Crystal record: Ba2HfTiSe6 (Pmm2)

This crystal was modelled from Ba2ZrTiO6 (Pmm2; itself made from BaTiO3 by substitution) by replacing O by Se, then replacing Zr by Hf.

How was it computed?
We optimised the atoms and lattice with plane-wave PBE in VASP, keeping the symmetry. For comparison we relaxed it with the machine-learned potential PET-MAD-S 1.6.

Computing times, on virtual CPUs of a shared server
Method | k-points | One run
PBE (VASP) | 6×3×6 | 6 min on 1 CPU
r2SCAN (VASP) | 6×3×6 | 4.1 min on 4 CPUs
PET-MAD-S 1.6 | n/a | under 1 s on 1 CPU
One run is the wall time to compute the 10-atom cell from scratch, at fixed geometry with those k-points, plus any analysis of its bands, orbitals and charges, which differs between methods.

A machine-learned potential finds that this structure, once disturbed, distorts and gains at least 36 meV per atom. The density of states is a broadened average over interpolated bands, and can be 20% or more from the value at the Fermi level itself. The orbitals' densities at the program's own Fermi level add up to more than the PBE density of states. Two such values in three are over 10% too low, and some by half.

Where are the atoms?
data_Ba2HfTiSe6
_symmetry_space_group_name_H-M 'Pmm2'
_symmetry_Int_Tables_number 25
_cell_length_a 5.169
_cell_length_b 10.239
_cell_length_c 5.243
_cell_angle_alpha 90
_cell_angle_beta 90
_cell_angle_gamma 90
loop_
_atom_site_label
_atom_site_fract_x
_atom_site_fract_y
_atom_site_fract_z
Se1 0.5 0 0.9374
Se2 0 0.2437 0.9453
Se3 0 0 0.4218
Se4 0.5 0.5 0.9443
Se5 0 0.5 0.4318
Ti1 0 0 0.8719
Hf1 0 0.5 0.9204
Ba1 0.5 0.2468 0.4309

What is known of its stability?
At 0 K, PET-MAD-S 1.6 finds it unstable, with imaginary vibration at the zone centre (down to 111i cm⁻¹).

What does the calculation predict?
Method | Formation energy (eV/atom) | Volume per atom (Å³) | Density of states at E_F (states/eV per atom)
PBE | −1.490 | 27.75 | 0.11
PET-MAD-S 1.6 | −1.781 | 27.32 | n/a

It has no band gap in PBE, and the states at the Fermi level are mainly Se p and Ti d.